Computed properties of ZrTi3S4O4 (Cm)

This crystal was built from ZrTi3O8 (Cm; itself made from TiO2 by substitution) by replacing 50% of the O by S in an ordered pattern.

How was it computed?
The geometry is from PBEsol (VASP, 520 eV cutoff) under symmetry constraints. Single-point runs followed with r2SCAN (VASP). Values from the machine-learned potential SevenNet-0+D3(BJ) follow a separate relaxation.

Computing times, on virtual CPUs of a shared server
Method | k-points | One run
PBEsol (VASP) | 7×7×3 | 4.5 min on 4 CPUs
r2SCAN (VASP) | 7×7×3 | 5.6 min on 8 CPUs
SevenNet-0+D3(BJ) | n/a | under 1 s on 1 CPU
One run is the wall time to compute the 12-atom cell from scratch, at fixed geometry with those k-points, plus any analysis of its bands, orbitals and charges, which differs between methods.

An atom moved by 1.6 Å as the cell relaxed, so its bonds may not be those that it was built with. The cell's proportions changed by 62% as it relaxed. The formation energy's elemental references include the S8 molecule.

What does the calculation predict?
Property | PBEsol | SevenNet-0+D3(BJ) | r2SCAN
Band gap (eV) | 1.03 | n/a | 1.29
Formation energy (eV/atom) | −2.162 | −2.151 | n/a
Volume per atom (Å³) | 19.06 | 18.64 | n/a
Bulk modulus (GPa) | n/a | 30 | n/a

In PBEsol the gap is nearly direct; the valence edge is mainly S p; the conduction edge is mainly Ti d.

What is known of its stability?
At 0 K, SevenNet-0+D3(BJ) finds no imaginary vibration in a supercell of 48 atoms.

Where are the atoms?
data_ZrTi3S4O4
_symmetry_space_group_name_H-M 'Cm'
_symmetry_Int_Tables_number 8
_cell_length_a 12.964
_cell_length_b 3.699
_cell_length_c 11.307
_cell_angle_alpha 90
_cell_angle_beta 122.47
_cell_angle_gamma 90
loop_
_atom_site_label
_atom_site_fract_x
_atom_site_fract_y
_atom_site_fract_z
O1 0.5343 0 0.0197
O2 0.9476 0 0.1438
S1 0.8633 0 0.7941
S2 0.6306 0 0.4759
O3 0.9335 0 0.3872
O4 0.4537 0 0.606
S3 0.209 0 0.2797
S4 0.1653 0 0.9249
Ti1 0.0175 0 0.0386
Ti2 0.4256 0 0.4381
Ti3 0.0545 0 0.3282
Zr1 0.515 0 0.8138